Relaxed structures from a DFT study of Ta on Nb's site in LiNbO3 (R3c)

They can include metastable forms and reference structures, such as a clean host or a free molecule. Learned potentials proposed many of the starting structures, and made any amorphous part.

A periodic cell (Li16Nb15O48Ta), relaxed in r2SCAN:
80
Lattice="-5.1376 -8.8986 0 -10.2753 0 0 -5.1376 -2.9662 -9.2559" pbc="T T T"
Li -12.847 -7.413 -9.254
Li -15.421 -11.859 -9.241
Li -7.71 -7.414 -9.248
Nb -17.981 -10.378 -8.555
Nb -12.848 -10.378 -8.554
Nb -15.416 -5.938 -8.556
Nb -10.276 -5.931 -8.549
O -14.523 -10.563 -7.673
O -9.385 -10.577 -7.656
O -17.302 -8.845 -7.665
O -12.166 -8.845 -7.671
O -14.426 -7.294 -7.668
O -9.287 -7.294 -7.666
O -11.952 -6.113 -7.668
O -6.815 -6.116 -7.674
O -14.745 -4.391 -7.652
O -9.594 -4.393 -7.666
O -11.857 -2.842 -7.669
O -6.712 -2.84 -7.654
Li -15.415 -8.899 -6.927
Li -10.274 -8.896 -6.917
Li -7.709 -4.453 -6.93
Li -12.845 -4.444 -6.93
Ta -5.14 -2.967 -6.27
Nb -12.847 -7.413 -6.235
Nb -7.708 -7.413 -6.234
Nb -10.278 -2.963 -6.234
O -16.104 -10.323 -5.356
O -10.947 -10.334 -5.357
O -13.838 -8.78 -5.358
O -8.694 -8.782 -5.356
O -11.172 -7.598 -5.357
O -13.537 -5.883 -5.353
O -8.395 -5.875 -5.359
O -11.273 -4.328 -5.362
O -6.135 -4.315 -5.36
O -13.751 -3.155 -5.361
O -16.309 -7.589 -5.35
O -8.608 -3.138 -5.347
Li -12.835 -10.379 -4.629
Li -10.282 -5.932 -4.619
Li -5.145 -5.92 -4.623
Li -12.854 -1.491 -4.646
Nb -15.412 -8.895 -3.921
Nb -10.279 -8.913 -3.93
Nb -12.855 -4.437 -3.93
Nb -7.695 -4.442 -3.931
O -11.954 -9.08 -3.043
O -6.81 -9.071 -3.034
O -14.724 -7.362 -3.035
O -9.598 -7.367 -3.043
O -11.86 -5.805 -3.049
O -6.715 -5.814 -3.042
O -9.377 -4.633 -3.046
O -4.247 -4.627 -3.038
O -12.161 -2.908 -3.041
O -7.024 -2.912 -3.031
O -9.288 -1.363 -3.038
O -4.148 -1.365 -3.036
Li -12.841 -7.411 -2.315
Li -7.711 -7.412 -2.314
Li -10.272 -2.969 -2.307
Li -5.137 -2.966 -2.298
Nb -10.279 -5.933 -1.625
Nb -5.144 -5.929 -1.61
Nb -7.709 -1.479 -1.609
Nb -2.571 -1.481 -1.61
O -13.535 -8.842 -0.724
O -8.394 -8.846 -0.723
O -11.278 -7.292 -0.734
O -6.134 -7.296 -0.728
O -13.75 -6.109 -0.714
O -8.61 -6.115 -0.725
O -10.959 -4.393 -0.729
O -5.827 -4.391 -0.727
O -8.699 -2.844 -0.724
O -3.562 -2.845 -0.727
O -11.172 -1.659 -0.721
O -6.036 -1.657 -0.721
Li -5.145 -8.896 -0.015

A periodic cell (Li16Nb15O48Ta, charge +2), relaxed in r2SCAN:
80
Lattice="-5.1376 -8.8986 0 -10.2753 0 0 -5.1376 -2.9662 -9.2559" pbc="T T T"
Li -7.739 -7.407 -9.206
Li -12.823 -7.335 -9.218
Li -10.203 -3.061 -9.242
Nb -17.714 -10.36 -8.672
Nb -12.876 -10.296 -8.577
Nb -10.273 -5.953 -8.545
Nb -15.439 -5.937 -8.549
O -14.428 -7.286 -7.662
O -9.286 -7.316 -7.662
O -11.969 -6.111 -7.68
O -6.849 -6.124 -7.685
O -14.83 -4.381 -7.651
O -9.603 -4.412 -7.658
O -11.749 -2.875 -7.727
O -6.719 -2.848 -7.689
O -14.48 -10.556 -7.649
O -17.251 -8.852 -7.648
O -12.151 -8.835 -7.627
O -9.095 -10.684 -7.281
Li -7.821 -4.539 -6.963
Li -12.875 -4.399 -7.029
Li -15.384 -8.878 -6.865
Li -10.284 -8.81 -6.808
Ta -5.425 -2.991 -6.314
Nb -12.867 -7.357 -6.234
Nb -7.702 -7.417 -6.226
Nb -10.282 -2.976 -6.218
O -13.757 -2.543 -6.057
O -16.062 -10.313 -5.364
O -8.375 -5.862 -5.354
O -13.542 -5.738 -5.383
O -8.591 -3.176 -5.359
O -11.037 -10.355 -5.344
O -13.847 -8.715 -5.345
O -8.748 -8.73 -5.342
O -16.314 -7.587 -5.332
O -11.207 -7.576 -5.335
O -6.09 -4.371 -5.271
O -11.342 -4.294 -5.327
Li -10.222 -5.965 -4.695
Li -12.898 -10.358 -4.585
Li -7.679 -10.28 -4.646
Li -15.4 -5.95 -4.582
Nb -15.414 -8.892 -3.914
Nb -10.301 -8.907 -3.904
Nb -7.698 -4.466 -3.9
Nb -12.783 -4.594 -3.834
O -6.824 -9.103 -3.063
O -9.445 -4.639 -3.058
O -12.235 -2.921 -3.14
O -4.174 -1.384 -3.059
O -11.973 -9.092 -3.018
O -9.602 -7.367 -3.031
O -14.735 -7.338 -3.029
O -6.744 -5.821 -2.986
O -4.237 -4.631 -3.047
O -7.056 -2.935 -3.015
O -9.281 -1.344 -3.029
O -11.891 -5.926 -2.937
Li -7.693 -7.481 -2.353
Li -12.899 -7.514 -2.317
Li -5.154 -2.989 -2.291
Li -10.312 -2.911 -2.335
Nb -10.182 -5.875 -1.639
Nb -5.144 -5.946 -1.581
Nb -7.713 -1.494 -1.582
Nb -2.608 -1.5 -1.632
O -11.19 -1.733 -0.783
O -13.522 -8.843 -0.669
O -8.36 -8.84 -0.738
O -11.153 -7.341 -0.725
O -6.093 -7.318 -0.687
O -8.541 -6.067 -0.708
O -10.987 -4.453 -0.717
O -5.823 -4.408 -0.719
O -3.581 -2.86 -0.732
O -8.729 -2.848 -0.717
O -6.035 -1.689 -0.726
O -13.76 -6.173 -0.619
Li -10.303 -0.101 -0.151

A periodic cell (Li16Nb15O48Ta, charge +4), relaxed in r2SCAN:
80
Lattice="-5.1376 -8.8986 0 -10.2753 0 0 -5.1376 -2.9662 -9.2559" pbc="T T T"
Li -7.758 -7.447 -9.246
Li -10.277 -2.991 -9.243
Nb -15.431 -6.088 -8.653
Nb -17.994 -10.382 -8.565
Nb -12.916 -10.288 -8.578
Nb -10.246 -5.927 -8.577
O -14.547 -10.545 -7.654
O -17.332 -8.853 -7.657
O -14.398 -7.334 -7.676
O -9.242 -7.278 -7.673
O -11.921 -6.23 -7.679
O -6.761 -6.105 -7.659
O -14.58 -4.508 -7.677
O -6.82 -2.927 -7.69
O -11.902 -2.841 -7.66
O -9.427 -10.65 -7.635
O -12.11 -8.937 -7.555
O -9.683 -4.383 -7.639
Li -12.679 -4.57 -7.076
Li -10.21 -8.851 -7.035
Li -15.44 -8.896 -6.902
Li -7.88 -4.523 -6.915
Ta -5.307 -3.301 -6.685
Nb -12.857 -7.405 -6.22
Nb -7.698 -7.411 -6.246
Nb -10.311 -2.904 -6.233
O -8.413 -5.864 -5.378
O -13.506 -5.811 -5.37
O -6.171 -4.389 -5.438
O -11.445 -4.229 -5.368
O -8.654 -3.156 -5.352
O -16.124 -10.281 -5.345
O -13.85 -8.769 -5.35
O -8.74 -8.754 -5.336
O -11.175 -7.677 -5.309
O -16.318 -7.581 -5.338
O -4.051 -2.514 -5.194
O -5.276 -1.878 -5.069
Li -10.265 -5.88 -4.724
Li -5.138 -5.91 -4.615
Li -7.628 -10.267 -4.481
Li -7.886 -1.498 -4.512
Nb -15.404 -8.862 -3.916
Nb -7.724 -4.481 -3.942
Nb -10.182 -8.785 -3.834
Nb -12.767 -4.555 -3.836
O -11.909 -9.138 -3.13
O -9.401 -4.639 -3.054
O -4.26 -4.616 -3.113
O -12.219 -2.912 -3.065
O -7.005 -2.887 -3.117
O -6.78 -9.09 -2.995
O -14.721 -7.333 -3.026
O -9.499 -7.295 -2.957
O -11.838 -5.898 -2.988
O -6.717 -5.803 -3.048
O -9.27 -1.337 -3.044
O -4.12 -1.265 -2.907
Li -10.266 -2.933 -2.416
Li -5.115 -2.948 -2.353
Li -12.865 -7.491 -2.3
Li -7.609 -7.431 -2.307
Nb -10.239 -5.951 -1.578
Nb -5.143 -5.904 -1.619
Nb -7.676 -1.5 -1.627
Nb -2.553 -1.47 -1.548
O -13.473 -8.82 -0.786
O -5.809 -4.356 -0.76
O -8.674 -2.865 -0.766
O -8.367 -8.821 -0.687
O -11.239 -7.285 -0.692
O -6.15 -7.253 -0.721
O -13.757 -6.119 -0.708
O -11 -4.398 -0.747
O -3.531 -2.853 -0.689
O -11.119 -1.673 -0.707
O -6.018 -1.666 -0.725
O -8.58 -6.038 -0.649
Li -15.38 -8.862 -0.451
Li -7.64 -4.375 -0.003

A periodic cell (Li16Nb15O48Ta, charge -2), relaxed in r2SCAN:
80
Lattice="-5.1376 -8.8986 0 -10.2753 0 0 -5.1376 -2.9662 -9.2559" pbc="T T T"
Nb -17.96 -10.442 -8.635
Nb -12.841 -10.367 -8.563
Nb -15.393 -5.986 -8.639
Nb -10.273 -5.921 -8.558
O -14.519 -10.558 -7.679
O -12.144 -8.845 -7.67
O -14.413 -7.322 -7.673
O -9.309 -7.292 -7.676
O -11.955 -6.11 -7.679
O -6.823 -6.097 -7.67
O -9.573 -4.396 -7.666
O -11.836 -2.881 -7.679
O -6.726 -2.838 -7.661
O -9.404 -10.562 -7.644
O -17.36 -8.878 -7.605
O -14.781 -4.391 -7.613
Li -15.44 -8.913 -6.957
Li -12.874 -4.461 -6.965
Li -10.245 -8.913 -6.937
Li -7.683 -4.469 -6.932
Nb -7.643 -7.405 -6.324
Ta -5.096 -2.963 -6.334
Nb -12.858 -7.42 -6.244
Nb -10.287 -2.967 -6.246
O -16.108 -10.324 -5.365
O -10.964 -10.342 -5.37
O -13.826 -8.797 -5.357
O -16.268 -7.591 -5.363
O -11.187 -7.58 -5.364
O -13.538 -5.876 -5.363
O -8.406 -5.856 -5.356
O -11.263 -4.339 -5.357
O -13.734 -3.143 -5.364
O -8.614 -3.119 -5.363
O -8.709 -8.697 -5.292
O -6.124 -4.259 -5.334
Li -7.716 -10.358 -4.662
Li -5.143 -5.901 -4.652
Li -10.254 -5.954 -4.638
Li -7.674 -1.501 -4.636
Nb -10.248 -8.958 -4.008
Nb -7.689 -4.5 -4.008
Nb -15.412 -8.888 -3.93
Nb -12.849 -4.43 -3.938
O -6.819 -9.073 -3.052
O -6.701 -5.841 -3.056
O -9.311 -1.363 -3.05
O -11.967 -9.067 -3.049
O -14.712 -7.363 -3.039
O -9.653 -7.395 -2.979
O -11.879 -5.801 -3.049
O -9.388 -4.613 -3.043
O -4.249 -4.627 -3.049
O -12.145 -2.909 -3.042
O -7.07 -2.939 -2.99
O -4.136 -1.397 -3.043
Li -12.82 -7.427 -2.318
Li -7.732 -7.429 -2.343
Li -10.248 -2.979 -2.311
Li -5.163 -2.983 -2.33
Nb -10.218 -5.925 -1.696
Nb -7.644 -1.472 -1.698
Nb -5.152 -5.934 -1.618
Nb -2.582 -1.487 -1.619
O -13.543 -8.829 -0.728
O -8.399 -8.843 -0.731
O -6.122 -7.31 -0.729
O -11.278 -7.211 -0.66
O -13.762 -6.09 -0.727
O -8.566 -6.107 -0.732
O -10.972 -4.37 -0.731
O -5.833 -4.39 -0.738
O -3.55 -2.861 -0.726
O -8.706 -2.765 -0.671
O -5.996 -1.656 -0.736
O -11.189 -1.635 -0.732
Li -10.275 -8.87 -0.017
Li -12.818 -4.473 0
Li -7.709 -4.413 -0.02
Li -10.246 -0.023 -0.005

A periodic cell (Li16Nb15O48Ta, charge -1, atomic moments summing to 0.9 μB), relaxed in r2SCAN:
80
Lattice="-5.1376 -8.8986 0 -10.2753 0 0 -5.1376 -2.9662 -9.2559" pbc="T T T"
Li -12.852 -7.387 -9.252
Li -15.421 -11.839 -9.248
Li -17.977 -7.426 -9.235
Nb -17.968 -10.417 -8.598
Nb -12.85 -10.367 -8.552
Nb -15.41 -5.973 -8.603
Nb -10.276 -5.921 -8.548
O -14.523 -10.556 -7.668
O -12.156 -8.842 -7.664
O -14.424 -7.308 -7.666
O -9.299 -7.289 -7.667
O -11.958 -6.106 -7.67
O -6.827 -6.091 -7.655
O -9.584 -4.393 -7.659
O -11.85 -2.864 -7.668
O -6.723 -2.832 -7.653
O -9.398 -10.556 -7.644
O -17.344 -8.865 -7.623
O -14.777 -4.398 -7.622
Li -15.434 -8.904 -6.933
Li -10.266 -8.901 -6.915
Li -12.861 -4.466 -6.934
Li -7.684 -4.455 -6.92
Nb -7.669 -7.402 -6.283
Ta -5.111 -2.963 -6.309
Nb -12.857 -7.411 -6.234
Nb -10.288 -2.964 -6.232
O -16.111 -10.322 -5.357
O -10.963 -10.332 -5.356
O -13.837 -8.786 -5.353
O -16.292 -7.585 -5.351
O -11.186 -7.586 -5.353
O -13.541 -5.874 -5.356
O -11.272 -4.335 -5.355
O -13.745 -3.14 -5.351
O -8.708 -8.72 -5.31
O -8.407 -5.869 -5.337
O -6.14 -4.274 -5.339
O -8.618 -3.125 -5.346
Li -7.724 -10.361 -4.64
Li -10.272 -5.946 -4.609
Li -5.155 -5.905 -4.631
Li -7.686 -1.49 -4.636
Nb -10.264 -8.943 -3.972
Nb -7.697 -4.477 -3.972
Nb -15.414 -8.889 -3.919
Nb -12.857 -4.428 -3.926
O -11.965 -9.059 -3.036
O -6.819 -9.071 -3.04
O -14.724 -7.36 -3.03
O -9.637 -7.384 -2.999
O -11.871 -5.798 -3.042
O -6.713 -5.826 -3.044
O -9.391 -4.609 -3.03
O -4.251 -4.625 -3.037
O -12.155 -2.908 -3.035
O -7.058 -2.929 -2.998
O -9.303 -1.358 -3.037
O -4.146 -1.382 -3.034
Li -12.833 -7.408 -2.298
Li -7.727 -7.419 -2.324
Li -10.266 -2.964 -2.296
Li -5.155 -2.974 -2.303
Nb -10.241 -5.923 -1.669
Nb -7.669 -1.47 -1.659
Nb -5.152 -5.929 -1.606
Nb -2.581 -1.48 -1.606
O -13.543 -8.835 -0.713
O -8.402 -8.842 -0.721
O -6.131 -7.304 -0.724
O -11.283 -7.233 -0.682
O -13.76 -6.099 -0.717
O -8.59 -6.105 -0.723
O -10.969 -4.383 -0.713
O -5.837 -4.39 -0.726
O -3.56 -2.855 -0.723
O -8.705 -2.783 -0.681
O -6.017 -1.65 -0.722
O -11.185 -1.645 -0.722
Li -10.265 -0.005 -0.006

A periodic cell (Li16Nb15O48Ta, charge +3, atomic moments summing to 0.9 μB), relaxed in r2SCAN:
80
Lattice="-5.1376 -8.8986 0 -10.2753 0 0 -5.1376 -2.9662 -9.2559" pbc="T T T"
Li -7.731 -7.403 -9.201
Li -12.811 -7.327 -9.217
Li -10.169 -3.095 -9.232
Nb -17.629 -10.341 -8.748
Nb -12.911 -10.279 -8.591
Nb -10.266 -5.966 -8.552
Nb -15.432 -5.923 -8.535
O -14.513 -10.555 -7.659
O -17.261 -8.855 -7.652
O -9.272 -7.31 -7.653
O -11.958 -6.157 -7.681
O -6.83 -6.112 -7.665
O -9.641 -4.407 -7.655
O -11.802 -2.871 -7.701
O -6.823 -2.9 -7.666
O -12.164 -8.861 -7.609
O -14.43 -7.265 -7.643
O -14.791 -4.333 -7.605
O -9.13 -10.653 -7.323
Li -12.804 -4.486 -7.096
Li -7.888 -4.575 -6.959
Li -15.387 -8.88 -6.852
Li -10.327 -8.747 -6.8
Ta -5.518 -3.055 -6.349
Nb -12.871 -7.363 -6.215
Nb -7.693 -7.42 -6.218
Nb -10.29 -2.968 -6.212
O -13.794 -2.356 -6.176
O -10.98 -10.389 -5.361
O -16.069 -10.307 -5.353
O -13.533 -5.749 -5.366
O -8.605 -3.181 -5.351
O -13.843 -8.732 -5.337
O -8.736 -8.749 -5.343
O -16.309 -7.591 -5.329
O -11.203 -7.591 -5.327
O -8.381 -5.87 -5.347
O -6.118 -4.403 -5.259
O -11.376 -4.281 -5.333
Li -10.23 -5.962 -4.737
Li -7.611 -10.233 -4.564
Li -15.387 -5.962 -4.565
Li -7.743 -1.471 -4.581
Nb -15.399 -8.891 -3.908
Nb -10.278 -8.899 -3.895
Nb -7.697 -4.477 -3.888
Nb -12.776 -4.604 -3.81
O -9.454 -4.615 -3.059
O -12.226 -2.922 -3.127
O -4.153 -1.388 -3.057
O -11.956 -9.105 -3.03
O -6.805 -9.106 -3.044
O -9.585 -7.359 -3.031
O -14.737 -7.335 -3.021
O -6.748 -5.824 -2.966
O -4.236 -4.635 -3.048
O -7.056 -2.938 -3.014
O -9.271 -1.337 -3.011
O -11.879 -5.932 -2.908
Li -12.902 -7.525 -2.378
Li -7.685 -7.489 -2.358
Li -5.142 -2.996 -2.308
Li -10.308 -2.88 -2.34
Nb -10.161 -5.831 -1.665
Nb -5.132 -5.955 -1.566
Nb -7.693 -1.491 -1.582
Nb -2.603 -1.505 -1.62
O -11.18 -1.731 -0.76
O -13.492 -8.823 -0.669
O -8.353 -8.836 -0.743
O -11.08 -7.358 -0.736
O -8.536 -6.052 -0.709
O -10.964 -4.447 -0.685
O -5.815 -4.408 -0.722
O -3.569 -2.865 -0.721
O -8.718 -2.824 -0.69
O -6.024 -1.691 -0.722
O -6.078 -7.316 -0.641
O -13.737 -6.17 -0.625
Li -10.274 -0.087 -0.256

A periodic cell (Li16Nb15O48Ta, charge +4), relaxed in r2SCAN:
80
Lattice="-5.1376 -8.8986 0 -10.2753 0 0 -5.1376 -2.9662 -9.2559" pbc="T T T"
Li -12.84 -7.439 -9.218
Li -7.721 -7.352 -9.173
Nb -17.656 -10.512 -8.772
O -9.67 -9.67 -8.849
Nb -10.328 -5.946 -8.556
Nb -12.866 -10.399 -8.481
Nb -15.409 -5.972 -8.549
O -17.438 -8.979 -7.692
O -12.161 -8.834 -7.69
O -14.433 -7.313 -7.652
O -9.293 -7.25 -7.659
O -6.807 -6.172 -7.678
O -11.982 -6.114 -7.669
O -9.621 -4.359 -7.726
O -14.777 -4.324 -7.678
O -14.509 -10.575 -7.635
O -11.903 -2.92 -7.599
O -6.607 -2.808 -7.609
Li -7.793 -4.566 -7.098
Li -12.926 -4.499 -6.959
Li -15.445 -8.906 -6.898
Li -10.359 -8.745 -6.883
Nb -7.744 -7.473 -6.242
Nb -12.865 -7.448 -6.247
Nb -10.3 -3.02 -6.248
Ta -5.222 -3.175 -6.147
O -16.083 -10.4 -5.358
O -10.895 -10.414 -5.409
O -13.852 -8.793 -5.351
O -8.74 -8.833 -5.393
O -16.325 -7.697 -5.417
O -11.19 -7.654 -5.375
O -13.757 -3.189 -5.411
O -8.565 -3.184 -5.38
O -13.518 -5.893 -5.336
O -8.391 -5.918 -5.346
O -11.216 -4.408 -5.302
O -6.095 -4.492 -5.225
Li -15.374 -6.132 -4.869
Li -12.83 -10.359 -4.667
Li -10.256 -6.085 -4.697
Li -12.873 -1.525 -4.691
Nb -10.295 -8.967 -3.959
Nb -12.748 -4.474 -3.983
Nb -7.818 -4.407 -4.004
Nb -15.431 -8.945 -3.937
O -11.983 -9.173 -3.095
O -6.822 -9.102 -3.073
O -9.684 -7.366 -3.081
O -14.799 -7.331 -3.078
O -12.16 -2.926 -3.07
O -6.886 -5.908 -2.98
O -9.445 -4.619 -3.029
O -4.259 -4.575 -3.023
O -7.04 -2.993 -3.033
O -9.293 -1.382 -3.033
O -4.136 -1.343 -3.004
O -11.941 -5.819 -2.93
Li -12.894 -7.504 -2.668
Li -7.873 -7.568 -2.466
Li -10.293 -2.923 -2.286
Li -5.139 -2.849 -2.267
Nb -5.306 -5.727 -1.978
Nb -10.169 -5.887 -1.659
Nb -7.725 -1.533 -1.623
Nb -2.538 -1.542 -1.647
O -11.14 -1.78 -0.765
O -6.04 -1.677 -0.763
O -13.534 -8.859 -0.691
O -8.141 -8.785 -0.733
O -11.115 -7.415 -0.717
O -8.538 -6.171 -0.742
O -10.958 -4.496 -0.661
O -5.841 -4.404 -0.747
O -8.702 -2.877 -0.722
O -3.581 -2.813 -0.725
O -13.877 -6.11 -0.604
O -5.609 -7.269 -0.436
Li -10.259 -0.234 -0.085
Li -4.912 -0.176 -0.142

A periodic cell (Li16Nb15O48Ta, charge +3, atomic moments summing to 0.9 μB), relaxed in r2SCAN:
80
Lattice="-5.1376 -8.8986 0 -10.2753 0 0 -5.1376 -2.9662 -9.2559" pbc="T T T"
Li -7.768 -7.452 -9.226
Li -12.776 -7.338 -9.244
Li -10.286 -2.998 -9.232
Nb -15.434 -6.099 -8.656
Nb -12.923 -10.287 -8.592
Nb -10.247 -5.935 -8.568
Nb -18.021 -10.388 -8.549
O -9.457 -10.652 -7.666
O -14.548 -10.547 -7.66
O -17.337 -8.856 -7.659
O -14.397 -7.335 -7.674
O -9.237 -7.28 -7.671
O -11.923 -6.231 -7.676
O -6.758 -6.094 -7.659
O -14.575 -4.514 -7.686
O -6.846 -2.946 -7.709
O -11.911 -2.841 -7.652
O -12.112 -8.946 -7.559
O -9.684 -4.384 -7.641
Li -12.676 -4.578 -7.07
Li -10.21 -8.838 -7.043
Li -15.438 -8.895 -6.892
Li -7.89 -4.534 -6.908
Ta -5.317 -3.298 -6.729
Nb -12.838 -7.414 -6.205
Nb -7.693 -7.413 -6.227
Nb -10.322 -2.907 -6.232
O -13.84 -8.781 -5.353
O -8.401 -5.861 -5.378
O -13.503 -5.823 -5.362
O -6.153 -4.356 -5.437
O -11.445 -4.238 -5.367
O -8.66 -3.151 -5.355
O -16.129 -10.284 -5.347
O -8.712 -8.742 -5.307
O -11.161 -7.678 -5.318
O -16.298 -7.578 -5.348
O -4.046 -2.528 -5.187
O -5.226 -1.847 -5.138
Li -10.255 -5.882 -4.727
Li -5.132 -5.902 -4.621
Li -7.626 -10.243 -4.459
Li -7.896 -1.498 -4.497
Nb -15.398 -8.854 -3.918
Nb -7.724 -4.459 -3.929
Nb -10.178 -8.779 -3.819
Nb -12.768 -4.563 -3.825
O -11.901 -9.13 -3.121
O -6.714 -5.797 -3.053
O -9.41 -4.638 -3.052
O -4.25 -4.604 -3.106
O -12.212 -2.917 -3.065
O -7.016 -2.891 -3.108
O -6.777 -9.087 -3.001
O -14.716 -7.333 -3.029
O -11.839 -5.912 -2.982
O -9.27 -1.334 -3.047
O -9.489 -7.29 -2.95
O -4.121 -1.268 -2.918
Li -10.272 -2.925 -2.411
Li -12.866 -7.501 -2.286
Li -7.597 -7.427 -2.309
Li -5.119 -2.946 -2.344
Nb -10.249 -5.953 -1.576
Nb -5.142 -5.897 -1.624
Nb -7.675 -1.516 -1.629
Nb -2.557 -1.476 -1.553
O -13.469 -8.829 -0.786
O -5.812 -4.362 -0.754
O -8.682 -2.871 -0.759
O -8.376 -8.822 -0.698
O -11.237 -7.28 -0.685
O -6.159 -7.248 -0.733
O -13.76 -6.122 -0.71
O -11.016 -4.4 -0.747
O -3.534 -2.857 -0.692
O -11.126 -1.668 -0.714
O -6.023 -1.672 -0.721
O -8.583 -6.03 -0.649
Li -15.38 -8.853 -0.482

A periodic cell (Li16Nb15O48Ta, charge +2), relaxed in r2SCAN:
80
Lattice="-5.1376 -8.8986 0 -10.2753 0 0 -5.1376 -2.9662 -9.2559" pbc="T T T"
Li -7.885 -7.484 -9.226
Li -12.832 -7.388 -9.19
Li -10.182 -3.025 -9.209
Nb -15.563 -6.15 -8.797
Nb -17.747 -10.417 -8.716
Nb -12.811 -10.385 -8.486
Nb -10.289 -5.899 -8.539
O -19.591 -11.21 -7.842
O -17.36 -8.894 -7.668
O -9.275 -7.273 -7.672
O -14.428 -7.177 -7.672
O -9.583 -4.382 -7.654
O -14.481 -3.837 -7.732
O -11.794 -2.866 -7.673
O -14.509 -10.551 -7.647
O -12.174 -8.811 -7.646
O -11.953 -6.084 -7.648
O -6.788 -6.068 -7.64
O -6.727 -2.831 -7.533
Li -15.405 -8.895 -6.884
Li -7.736 -4.459 -6.948
Li -12.743 -4.402 -6.88
Li -10.376 -8.672 -6.822
Nb -12.883 -7.354 -6.22
Nb -7.718 -7.401 -6.232
Nb -10.261 -2.948 -6.213
Ta -5.198 -2.988 -6.112
O -16.102 -10.314 -5.352
O -10.951 -10.268 -5.392
O -8.728 -8.784 -5.398
O -13.866 -8.739 -5.372
O -16.324 -7.6 -5.358
O -11.195 -7.562 -5.344
O -8.409 -5.878 -5.326
O -13.563 -5.815 -5.35
O -6.108 -4.404 -5.312
O -11.296 -4.293 -5.335
O -8.588 -3.158 -5.328
O -13.82 -3.097 -5.221
Li -10.325 -5.905 -4.757
Li -17.972 -10.371 -4.627
Li -12.885 -10.339 -4.645
Li -15.404 -5.977 -4.579
Nb -10.276 -8.929 -3.951
Nb -15.425 -8.887 -3.923
Nb -7.693 -4.465 -3.92
Nb -12.855 -4.431 -3.877
O -11.937 -9.095 -3.092
O -6.998 -2.924 -3.05
O -9.259 -1.35 -3.073
O -6.815 -9.098 -3.03
O -9.53 -7.358 -3.046
O -14.767 -7.346 -3.03
O -11.861 -5.829 -3.027
O -6.751 -5.819 -2.995
O -4.237 -4.652 -2.963
O -9.4 -4.591 -2.995
O -12.148 -2.912 -2.996
O -4.15 -1.342 -3.017
Li -10.268 -2.887 -2.504
Li -12.886 -7.465 -2.438
Li -7.628 -7.475 -2.27
Li -5.123 -2.983 -2.261
Nb -10.155 -6.002 -1.763
Nb -5.174 -5.924 -1.574
Nb -7.683 -1.512 -1.638
Nb -2.592 -1.479 -1.594
O -13.45 -8.814 -0.865
O -8.361 -8.839 -0.692
O -11.186 -7.352 -0.745
O -6.167 -7.306 -0.703
O -8.631 -6.089 -0.686
O -11.076 -4.501 -0.688
O -5.842 -4.391 -0.697
O -8.736 -2.812 -0.707
O -3.57 -2.849 -0.722
O -11.161 -1.656 -0.703
O -6.017 -1.667 -0.731
O -13.822 -6.188 -0.6
Li -15.378 -8.905 -0.237

A periodic cell (Li16Nb15O48Ta, charge +2), relaxed in r2SCAN:
80
Lattice="-5.1376 -8.8986 0 -10.2753 0 0 -5.1376 -2.9662 -9.2559" pbc="T T T"
Li -12.888 -7.42 -9.214
Li -7.715 -7.36 -9.161
Nb -17.68 -10.428 -8.643
Nb -12.847 -10.413 -8.562
Nb -10.293 -5.957 -8.574
Nb -15.398 -5.908 -8.586
O -9.367 -9.965 -8.408
O -14.539 -10.62 -7.713
O -17.214 -8.878 -7.686
O -12.2 -8.859 -7.703
O -14.421 -7.257 -7.686
O -9.243 -7.263 -7.682
O -11.956 -6.132 -7.68
O -6.786 -6.112 -7.684
O -9.617 -4.403 -7.698
O -14.737 -4.274 -7.712
O -11.899 -2.933 -7.605
O -6.649 -2.832 -7.638
Li -7.775 -4.507 -7.059
Li -10.305 -8.835 -6.988
Li -15.354 -8.902 -6.917
Li -12.878 -4.502 -6.916
Nb -12.849 -7.434 -6.256
Nb -7.689 -7.433 -6.244
Ta -5.213 -3.15 -6.203
Nb -10.281 -3.014 -6.235
O -10.867 -10.377 -5.487
O -16.076 -10.373 -5.37
O -13.848 -8.791 -5.381
O -8.676 -8.822 -5.415
O -16.295 -7.623 -5.359
O -11.168 -7.643 -5.4
O -13.531 -5.888 -5.371
O -8.394 -5.897 -5.373
O -13.774 -3.186 -5.393
O -8.547 -3.174 -5.393
O -6.091 -4.453 -5.276
O -11.249 -4.367 -5.331
Li -12.799 -10.348 -4.694
Li -15.364 -6.048 -4.671
Li -10.298 -6.018 -4.7
Li -12.847 -1.54 -4.652
Nb -10.243 -8.952 -3.986
Nb -7.792 -4.42 -3.978
Nb -15.417 -8.933 -3.928
Nb -12.86 -4.476 -3.931
O -11.938 -9.18 -3.137
O -6.82 -9.128 -3.077
O -9.633 -7.385 -3.084
O -9.446 -4.606 -3.056
O -7.003 -2.991 -3.06
O -12.166 -2.946 -3.065
O -9.268 -1.389 -3.061
O -4.133 -1.4 -3.071
O -14.747 -7.383 -3.018
O -6.85 -5.881 -3.05
O -11.901 -5.849 -3.026
O -4.235 -4.718 -2.962
Li -12.824 -7.539 -2.493
Li -7.793 -7.542 -2.327
Li -5.117 -2.983 -2.3
Li -10.303 -2.912 -2.312
Nb -5.408 -5.941 -1.754
Nb -10.246 -5.875 -1.68
Nb -7.686 -1.51 -1.64
Nb -2.577 -1.53 -1.635
O -13.449 -8.858 -0.761
O -6.232 -7.355 -0.808
O -11.255 -7.34 -0.801
O -3.567 -2.889 -0.752
O -11.158 -1.685 -0.767
O -6.006 -1.693 -0.767
O -8.377 -8.884 -0.748
O -8.645 -6.14 -0.735
O -10.971 -4.416 -0.712
O -5.879 -4.422 -0.741
O -8.703 -2.855 -0.747
O -3.765 -6.243 -0.372
Li -15.37 -8.874 -0.15
Li -5.023 -0.115 -0.065
